Relaxed structures: HgCdSTe

Biaxial strain was applied to HgCdSTe in the (10-10) plane. Positive strain is tensile. Indices refer to the conventional cell of the ordered crystal (R3m). The atoms and the rest of the lattice relaxed, so that the only stress is the imposed one.

HgCdSTe (R3m), -1.5% biaxial strain in the (10-10) plane, relaxed in PBEsol (GPAW):
{"group": "Cm", "cell": {"a": 7.676, "b": 4.293, "c": 7.537, "beta": 110.79}, "sites": [["Cd", "2a", 0.2586, 0.5, 0.2782], ["Hg", "2a", 0.2453, 0, 0.7248], ["S", "2a", 0.1188, 0, 0.3651], ["Te", "2a", 0.1273, 0.5, 0.8819]]}

HgCdSTe (R3m), -0.75% biaxial strain in the (10-10) plane, relaxed in PBEsol (GPAW):
{"group": "Cm", "cell": {"a": 7.614, "b": 4.326, "c": 7.56, "beta": 110.09}, "sites": [["Cd", "2a", 0.2587, 0.5, 0.2769], ["Hg", "2a", 0.2431, 0, 0.7242], ["S", "2a", 0.1208, 0, 0.3666], ["Te", "2a", 0.1274, 0.5, 0.8824]]}

HgCdSTe (R3m), +0.75% biaxial strain in the (10-10) plane, relaxed in PBEsol (GPAW):
{"group": "Cm", "cell": {"a": 7.484, "b": 4.391, "c": 7.607, "beta": 108.65}, "sites": [["Cd", "2a", 0.2416, 0, 0.7252], ["Hg", "2a", 0.2607, 0.5, 0.2773], ["S", "2a", 0.3758, 0.5, 0.6309], ["Te", "2a", 0.372, 0, 0.1166]]}

HgCdSTe (R3m), +1.5% biaxial strain in the (10-10) plane, relaxed in PBEsol (GPAW):
{"group": "Cm", "cell": {"a": 7.425, "b": 4.424, "c": 7.631, "beta": 107.93}, "sites": [["Cd", "2a", 0.2416, 0, 0.7262], ["Hg", "2a", 0.2625, 0.5, 0.2778], ["S", "2a", 0.3742, 0.5, 0.6298], ["Te", "2a", 0.3718, 0, 0.1162]]}

HgCdSTe (R3m), +1.5% biaxial strain in the (10-10) plane, other dimensions held, relaxed in PBEsol (GPAW):
{"group": "Cm", "cell": {"a": 7.549, "b": 4.424, "c": 7.685, "beta": 109.11}, "sites": [["Cd", "2a", 0.2428, 0, 0.7258], ["Hg", "2a", 0.2599, 0.5, 0.2765], ["S", "2a", 0.3762, 0.5, 0.6301], ["Te", "2a", 0.3711, 0, 0.1176]]}
